Relaxed structures: NbMoSe4

The amount of Bi in NbMoSe4 was varied, by putting it in place of one Se atom (next to 3 Mo) in cells of 24 and 6 atoms. In each cell the atoms and the lattice relaxed.

Bi substituting for Se (next to 3 Mo) in NbMoSe4 (P-6m2), 6.25% Bi, relaxed in r2SCAN+D3(BJ) (VASP):
{"group": "P3m1", "cell": {"a": 6.796, "c": 12.882}, "sites": [["Bi", "1a", 0, 0, 0.1564], ["Mo", "1b", "1/3", "2/3", 0.9956], ["Mo", "3d", 0.3363, 0.1682, 0.9949], ["Nb", "1a", 0, 0, 0.5029], ["Nb", "3d", 0.0121, 0.5061, 0.501], ["Se", "1a", 0, 0, 0.8739], ["Se", "1b", "1/3", "2/3", 0.366], ["Se", "1b", "1/3", "2/3", 0.6357], ["Se", "3d", 0.0004, 0.5002, 0.8694], ["Se", "3d", 0.0006, 0.5003, 0.1212], ["Se", "3d", 0.3339, 0.1669, 0.373], ["Se", "3d", 0.3355, 0.1678, 0.6303]]}

Bi substituting for Se (next to 3 Mo) in NbMoSe4 (P-6m2), 6.25% Bi, relaxed in PBE+D3(BJ) (VASP):
{"group": "P3m1", "cell": {"a": 6.715, "c": 12.658}, "sites": [["Bi", "1a", 0, 0, 0.1633], ["Mo", "1b", "1/3", "2/3", 0.9954], ["Mo", "3d", 0.3346, 0.1673, 0.9944], ["Nb", "1a", 0, 0, 0.5031], ["Nb", "3d", 0.0041, 0.502, 0.501], ["Se", "1a", 0, 0, 0.8682], ["Se", "1b", "1/3", "2/3", 0.3643], ["Se", "1b", "1/3", "2/3", 0.6374], ["Se", "3d", 0.0007, 0.5004, 0.1252], ["Se", "3d", 0.3333, 0.1666, 0.3678], ["Se", "3d", 0.3344, 0.1672, 0.6359], ["Se", "3d", 0.5002, 0.0004, 0.8651]]}

Bi substituting for Se (next to 3 Mo) in NbMoSe4 (P-6m2), 25% Bi, relaxed in r2SCAN+D3(BJ) (VASP):
6
Lattice="3.3821 0 0 -1.691 2.929 0 0 0 13.4544" pbc="T T T"
Bi 1.691 0.976 1.943
Se 0 1.953 5.114
Nb 1.691 0.976 6.802
Se 0 1.953 8.486
Se 1.691 0.976 11.587
Mo 0 1.953 13.159

Bi substituting for Se (next to 3 Mo) in NbMoSe4 (P-6m2), 25% Bi, relaxed in PBE+D3(BJ) (VASP):
6
Lattice="3.3519 0 0 -1.6759 2.9028 0 0 0 13.1469" pbc="T T T"
Bi 1.676 0.968 1.985
Se 0 1.935 4.926
Nb 1.676 0.968 6.633
Se 0 1.935 8.338
Se 1.676 0.968 11.269
Mo 0 1.935 12.863
